Relaxed structures from a DFT study of interstitial Cl in GeSe (Pnma)

They can include metastable forms and reference structures, such as a clean host or a free molecule. Learned potentials proposed many of the starting structures, and made any amorphous part.

A periodic cell (1 Cl, 24 Ge and 24 Se atoms, charge +1), relaxed in DD-RSH-CAM:
49
Lattice="0 -3.7969 -9.0978 0 -11.3908 0 -10.9665 0 -4.5489" pbc="T T T"
Se -9.58 -12.275 -11.678
Cl -6.057 -12.369 -11.566
Se -9.265 -8.475 -11.572
Se -9.281 -4.71 -11.599
Ge -6.841 -8.507 -10.869
Ge -6.862 -4.615 -10.842
Ge -7.727 -12.299 -10.248
Ge -1.261 -12.332 -9.545
Ge -1.315 -8.596 -9.54
Ge -1.286 -4.807 -9.524
Se -7.203 -6.572 -9.214
Se -3.813 -8.625 -9.082
Se -3.775 -4.806 -9.088
Se -3.715 -12.392 -9.038
Se -7.519 -10.303 -9.034
Se -7.494 -2.897 -8.981
Ge -9.695 -6.622 -8.579
Ge -10.106 -10.345 -8.297
Ge -10.14 -2.893 -8.291
Ge -4.098 -10.517 -7.368
Ge -4.104 -6.714 -7.412
Ge -4.047 -2.918 -7.38
Se -1.588 -6.701 -6.879
Se -1.545 -2.901 -6.912
Se -9.422 -12.33 -6.785
Se -1.601 -10.448 -6.831
Se -9.338 -8.42 -6.809
Se -9.402 -4.793 -6.8
Ge -6.847 -12.309 -6.454
Ge -6.81 -8.472 -6.393
Ge -6.84 -4.662 -6.425
Ge -1.151 -4.785 -5.253
Ge -1.161 -12.392 -5.245
Ge -1.208 -8.557 -5.171
Se -7.131 -10.443 -4.792
Se -7.039 -6.542 -4.723
Se -7.029 -2.79 -4.693
Se -3.595 -12.424 -4.612
Se -3.582 -4.779 -4.633
Se -3.607 -8.593 -4.486
Ge -9.582 -10.527 -4.28
Ge -9.529 -6.463 -4.262
Ge -9.508 -2.804 -4.198
Ge -4.038 -2.927 -2.977
Ge -3.924 -10.593 -2.88
Ge -3.904 -6.584 -2.852
Se -1.483 -6.662 -2.182
Se -1.603 -2.898 -2.152
Se -1.494 -10.481 -2.132

A periodic cell (1 Cl, 24 Ge and 24 Se atoms, charge -1), relaxed in DD-RSH-CAM:
49
Lattice="0 -3.7969 -9.0978 0 -11.3908 0 -10.9665 0 -4.5489" pbc="T T T"
Ge -9.827 -14.172 -13.119
Cl -6.204 -12.403 -11.462
Se -9.45 -12.315 -11.488
Se -9.342 -8.47 -11.537
Se -9.316 -4.724 -11.517
Ge -6.916 -8.582 -10.821
Ge -6.845 -4.605 -10.841
Ge -1.394 -8.576 -9.65
Ge -1.33 -4.836 -9.636
Ge -6.101 -12.186 -9.181
Se -7.167 -6.573 -9.235
Se -3.32 -12.415 -9.064
Se -3.865 -8.649 -9.065
Se -3.814 -4.801 -9.074
Se -7.614 -10.176 -8.986
Se -7.329 -2.989 -8.934
Ge -9.689 -6.571 -8.742
Ge -9.842 -2.879 -8.54
Ge -10.124 -10.387 -8.449
Ge -3.967 -10.603 -7.363
Ge -4.156 -6.72 -7.406
Ge -3.938 -2.87 -7.381
Se -9.501 -8.405 -6.952
Se -9.545 -12.37 -6.884
Se -1.503 -10.367 -6.87
Se -9.48 -4.776 -6.914
Se -1.482 -3.02 -6.898
Se -1.646 -6.671 -6.812
Ge -6.951 -4.723 -6.452
Ge -7.081 -12.251 -6.383
Ge -6.985 -8.496 -6.425
Ge -0.778 -12.386 -5.454
Ge -1.273 -8.536 -5.141
Ge -1.323 -4.804 -5.09
Se -7.374 -10.396 -4.769
Se -3.51 -12.393 -4.668
Se -7.23 -6.593 -4.705
Se -3.808 -4.741 -4.687
Se -7.138 -2.785 -4.73
Se -3.706 -8.616 -4.57
Ge -9.697 -6.641 -4.076
Ge -9.604 -2.805 -4.146
Ge -4.171 -2.807 -3.06
Ge -3.998 -10.603 -2.975
Ge -4.087 -6.638 -2.927
Se -1.598 -6.623 -2.305
Se -1.735 -2.905 -2.254
Se -1.521 -10.484 -2.221
Ge -0.87 -8.532 -0.696

A periodic cell (24 Ge and 24 Se atoms), relaxed in HSE06:
48
Lattice="0 -3.7969 -9.0978 0 -11.3908 0 -10.9665 0 -4.5489" pbc="T T T"
Ge -9.581 -14.195 -13.051
Ge -9.588 -10.404 -13.044
Ge -9.598 -6.598 -13.046
Se -9.218 -12.301 -11.379
Se -9.244 -8.494 -11.379
Se -9.237 -4.697 -11.374
Ge -6.769 -8.462 -10.76
Ge -6.761 -4.676 -10.769
Ge -6.741 -12.266 -10.741
Ge -1.304 -12.365 -9.585
Ge -1.28 -8.576 -9.583
Ge -1.292 -4.771 -9.583
Se -7.105 -10.365 -9.082
Se -7.122 -6.57 -9.091
Se -7.114 -2.796 -9.093
Se -3.774 -12.395 -9.011
Se -3.747 -8.591 -9.003
Se -3.753 -4.802 -9.005
Ge -9.575 -10.397 -8.535
Ge -9.59 -6.602 -8.526
Ge -9.582 -2.801 -8.534
Ge -4.095 -10.502 -7.335
Ge -4.093 -6.704 -7.327
Ge -4.1 -2.913 -7.333
Se -9.267 -12.279 -6.859
Se -9.269 -4.697 -6.852
Se -9.27 -8.497 -6.846
Se -1.626 -10.474 -6.713
Se -1.623 -6.678 -6.707
Se -1.628 -2.872 -6.717
Ge -6.789 -12.263 -6.231
Ge -6.801 -8.458 -6.236
Ge -6.803 -4.662 -6.232
Ge -1.282 -12.362 -5.035
Ge -1.294 -8.574 -5.03
Ge -1.289 -4.77 -5.041
Se -7.127 -10.372 -4.564
Se -7.137 -6.572 -4.563
Se -7.144 -2.775 -4.557
Se -3.744 -12.399 -4.456
Se -3.756 -8.596 -4.454
Se -3.749 -4.795 -4.45
Ge -4.094 -10.508 -2.785
Ge -4.092 -6.705 -2.782
Ge -4.085 -2.907 -2.774
Se -1.629 -10.47 -2.159
Se -1.626 -6.676 -2.165
Se -1.614 -2.881 -2.16

A periodic cell (24 Ge and 24 Se atoms), relaxed in DD-RSH-CAM:
48
Lattice="0 -3.7969 -9.0978 0 -11.3908 0 -10.9665 0 -4.5489" pbc="T T T"
Ge -9.593 -14.188 -13.054
Ge -9.604 -10.401 -13.045
Ge -9.612 -6.593 -13.038
Se -9.229 -12.297 -11.373
Se -9.244 -8.493 -11.372
Se -9.237 -4.684 -11.37
Ge -6.755 -8.452 -10.755
Ge -6.751 -4.677 -10.754
Ge -6.725 -12.256 -10.734
Ge -1.284 -12.368 -9.585
Ge -1.258 -8.573 -9.586
Ge -1.274 -4.767 -9.582
Se -7.101 -10.353 -9.069
Se -7.114 -6.575 -9.068
Se -7.11 -2.788 -9.082
Se -3.765 -12.388 -9.016
Se -3.738 -8.596 -9.011
Se -3.748 -4.802 -9.01
Ge -9.581 -10.39 -8.522
Ge -9.601 -6.595 -8.519
Ge -9.591 -2.788 -8.528
Ge -4.102 -10.502 -7.334
Ge -4.097 -6.709 -7.333
Ge -4.105 -2.908 -7.337
Se -9.248 -12.278 -6.847
Se -9.263 -8.488 -6.838
Se -9.268 -4.686 -6.847
Se -1.622 -10.475 -6.712
Se -1.62 -6.672 -6.707
Se -1.622 -2.876 -6.718
Ge -6.774 -12.258 -6.217
Ge -6.785 -8.45 -6.226
Ge -6.791 -4.657 -6.221
Ge -1.275 -12.364 -5.031
Ge -1.279 -8.571 -5.027
Ge -1.269 -4.768 -5.034
Se -3.75 -12.396 -4.464
Se -7.12 -10.364 -4.548
Se -3.758 -8.595 -4.461
Se -7.136 -6.567 -4.546
Se -3.747 -4.795 -4.461
Se -7.143 -2.773 -4.541
Ge -4.104 -10.508 -2.785
Ge -4.097 -6.704 -2.785
Ge -4.088 -2.908 -2.777
Se -1.625 -10.47 -2.164
Se -1.622 -6.678 -2.163
Se -1.608 -2.876 -2.162
